CrFeCuIn (P4mm)

The starting structure is that of MnZn (Pm-3m), with Zn replaced by equal parts of Cu and In and Mn replaced by equal parts of Cr and Fe in one ordered arrangement.

We optimised the atoms and lattice with plane-wave PBEsol in VASP, keeping the symmetry. For comparison we relaxed it with the machine-learned potential SevenNet-l3i5.

Computing times, on virtual CPUs of a shared server
Method | k-points | One run
PBEsol (VASP) | 12×12×7 | 4 min on 1 CPU
SevenNet-l3i5 | n/a | under 1 s on 1 CPU
One run is the wall time to compute the 4-atom cell from scratch, at fixed geometry with those k-points, plus any analysis of its bands, orbitals and charges, which differs between methods.

A machine-learned potential finds that this structure, once disturbed, distorts and gains at least 23 meV per atom. The density of states is a broadened average over interpolated bands, and can be 20% or more from the value at the Fermi level itself. The Fermi velocity is from interpolated bands, which at times puts it 10 to 20% too low. Bulk CrFeCuIn was computed with parallel spins. At its relaxed geometry under PBEsol, the lower of two antiparallel starts ends about 105 meV per magnetic atom lower, so the moment, gap and stability given are not the ground state's.

The crystal is tetragonal (P4mm). Its primitive cell in extended XYZ format, in Å:
4
Lattice="3.1151 0 0 0 3.1151 0 0 0 5.7914" pbc="T T T"
Cr 0 0 3.102
Fe 0 0 5.603
Cu 1.558 1.558 4.381
In 1.558 1.558 1.393

At 0 K, SevenNet-l3i5 finds almost no stiffness against one strain. In PBEsol it is unstable against its elements.

Property | PBEsol | SevenNet-l3i5
Formation energy (eV/atom) | 0.406 | 0.335
Spin moment per atom (μB) | 1.26 | n/a
Volume per atom (Å³) | 14.05 | 14.50
Density of states at E_F (states/eV per atom) | 0.92 | n/a
Mean Fermi velocity (10⁵ m/s) | 1.9 | n/a

It has no band gap in PBEsol, and the states at the Fermi level are mainly Fe d and Cr d.